Relaxed structures: Ti2Rh

In Ti2Rh, one Ti atom in 18 was replaced by Na, Sn or Sb. All runs used one cell of 27 atoms, in which the atoms and the lattice relaxed.

Na substituting for Ti in Ti2Rh (I4/mmm), 1 in 18, relaxed in r2SCAN (VASP):
{"group": "I4mm", "cell": {"a": 9.194, "c": 9.843}, "sites": [["Na", "2a", 0, 0, 0.9903], ["Rh", "2a", 0, 0, 0.3364], ["Rh", "8c", 0.1704, 0.1704, 0.8287], ["Rh", "8d", 0, 0.3328, 0.3332], ["Ti", "2a", 0, 0, 0.6762], ["Ti", "8c", 0.1667, 0.1667, 0.496], ["Ti", "8c", 0.1704, 0.1704, 0.1765], ["Ti", "8d", 0, 0.3328, 0.6715], ["Ti", "8d", 0, 0.336, 0.9934]]}

Na substituting for Ti in Ti2Rh (I4/mmm), 1 in 18, relaxed in PBEsol (VASP):
{"group": "I4mm", "cell": {"a": 9.132, "c": 9.699}, "sites": [["Na", "2a", 0, 0, 0.9912], ["Rh", "2a", 0, 0, 0.3373], ["Rh", "8c", 0.1707, 0.1707, 0.8282], ["Rh", "8d", 0, 0.3326, 0.3333], ["Ti", "2a", 0, 0, 0.6759], ["Ti", "8c", 0.1668, 0.1668, 0.4968], ["Ti", "8c", 0.1701, 0.1701, 0.1758], ["Ti", "8d", 0, 0.3331, 0.6709], ["Ti", "8d", 0, 0.3359, 0.9938]]}

Sn substituting for Ti in Ti2Rh (I4/mmm), 1 in 18, relaxed in r2SCAN (VASP):
{"group": "I4mm", "cell": {"a": 9.164, "c": 9.914}, "sites": [["Rh", "2a", 0, 0, 0.344], ["Rh", "8c", 0.1715, 0.1715, 0.8272], ["Rh", "8d", 0, 0.3334, 0.3346], ["Sn", "2a", 0, 0, 0.9936], ["Ti", "2a", 0, 0, 0.6755], ["Ti", "8c", 0.1665, 0.1665, 0.497], ["Ti", "8c", 0.167, 0.167, 0.1746], ["Ti", "8d", 0, 0.3331, 0.9931], ["Ti", "8d", 0, 0.3351, 0.6702]]}

Sn substituting for Ti in Ti2Rh (I4/mmm), 1 in 18, relaxed in PBEsol (VASP):
{"group": "I4mm", "cell": {"a": 9.105, "c": 9.772}, "sites": [["Rh", "2a", 0, 0, 0.345], ["Rh", "8c", 0.1717, 0.1717, 0.8268], ["Rh", "8d", 0, 0.3334, 0.3348], ["Sn", "2a", 0, 0, 0.9929], ["Ti", "2a", 0, 0, 0.6745], ["Ti", "8c", 0.1667, 0.1667, 0.4977], ["Ti", "8c", 0.1667, 0.1667, 0.1742], ["Ti", "8d", 0, 0.3329, 0.9937], ["Ti", "8d", 0, 0.3351, 0.6696]]}

Sb substituting for Ti in Ti2Rh (I4/mmm), 1 in 18, relaxed in r2SCAN (VASP):
{"group": "I4mm", "cell": {"a": 9.155, "c": 9.922}, "sites": [["Rh", "2a", 0, 0, 0.3453], ["Rh", "8c", 0.1716, 0.1716, 0.8272], ["Rh", "8d", 0, 0.3333, 0.3349], ["Sb", "2a", 0, 0, 0.9944], ["Ti", "2a", 0, 0, 0.6748], ["Ti", "8c", 0.1664, 0.1664, 0.4974], ["Ti", "8c", 0.1666, 0.1666, 0.174], ["Ti", "8d", 0, 0.3333, 0.993], ["Ti", "8d", 0, 0.3356, 0.6698]]}

Sb substituting for Ti in Ti2Rh (I4/mmm), 1 in 18, relaxed in PBEsol (VASP):
{"group": "I4mm", "cell": {"a": 9.1, "c": 9.773}, "sites": [["Rh", "2a", 0, 0, 0.3461], ["Rh", "8c", 0.1718, 0.1718, 0.8269], ["Rh", "8d", 0, 0.3333, 0.3352], ["Sb", "2a", 0, 0, 0.9938], ["Ti", "2a", 0, 0, 0.6737], ["Ti", "8c", 0.1663, 0.1663, 0.1734], ["Ti", "8c", 0.1666, 0.1666, 0.4982], ["Ti", "8d", 0, 0.3331, 0.9936], ["Ti", "8d", 0, 0.3356, 0.6693]]}
